Relaxed structures: GdVO4

Biaxial strain was applied to GdVO4 in the (100) plane. Positive strain is tensile. The atoms and the rest of the lattice relaxed, so that the only stress is the imposed one.

GdVO4 (I41/amd), -1.5% biaxial strain in the (100) plane, spin-polarized, relaxed in PBEsol (VASP):
{"group": "Imma", "cell": {"a": 7.081, "b": 7.251, "c": 6.205}, "sites": [["Gd", "4e", 0, 0.25, 0.1276], ["O", "8h", 0, 0.0667, 0.8], ["O", "8i", 0.1849, 0.25, 0.452], ["V", "4e", 0, 0.25, 0.6282]]}

GdVO4 (I41/amd), -0.75% biaxial strain in the (100) plane, spin-polarized, relaxed in PBEsol (VASP):
{"group": "Imma", "cell": {"a": 7.135, "b": 7.22, "c": 6.252}, "sites": [["Gd", "4e", 0, 0.25, 0.1263], ["O", "8h", 0, 0.0667, 0.7991], ["O", "8i", 0.1841, 0.25, 0.4518], ["V", "4e", 0, 0.25, 0.6266]]}

GdVO4 (I41/amd), +0.75% biaxial strain in the (100) plane, spin-polarized, relaxed in PBEsol (VASP):
{"group": "Imma", "cell": {"a": 7.16, "b": 7.242, "c": 6.347}, "sites": [["Gd", "4e", 0, 0.25, 0.1262], ["O", "8h", 0, 0.0675, 0.7981], ["O", "8i", 0.1834, 0.25, 0.4525], ["V", "4e", 0, 0.25, 0.6263]]}

GdVO4 (I41/amd), +1.5% biaxial strain in the (100) plane, spin-polarized, relaxed in PBEsol (VASP):
{"group": "Imma", "cell": {"a": 7.132, "b": 7.296, "c": 6.394}, "sites": [["Gd", "4e", 0, 0.25, 0.1273], ["O", "8h", 0, 0.0683, 0.7979], ["O", "8i", 0.1835, 0.25, 0.4533], ["V", "4e", 0, 0.25, 0.6276]]}

GdVO4 (I41/amd), +1.5% biaxial strain in the (100) plane, spin-polarized, relaxed in r2SCAN (VASP):
{"group": "Imma", "cell": {"a": 7.157, "b": 7.324, "c": 6.446}, "sites": [["Gd", "4e", 0, 0.25, 0.1272], ["O", "8h", 0, 0.0688, 0.7965], ["O", "8i", 0.1831, 0.25, 0.4545], ["V", "4e", 0, 0.25, 0.6275]]}

GdVO4 (I41/amd), +1.5% biaxial strain in the (100) plane, other dimensions held, spin-polarized, relaxed in PBEsol (VASP):
{"group": "Imma", "cell": {"a": 7.189, "b": 7.296, "c": 6.394}, "sites": [["Gd", "4e", 0, 0.25, 0.1264], ["O", "8h", 0, 0.0685, 0.7976], ["O", "8i", 0.1828, 0.25, 0.453], ["V", "4e", 0, 0.25, 0.6266]]}
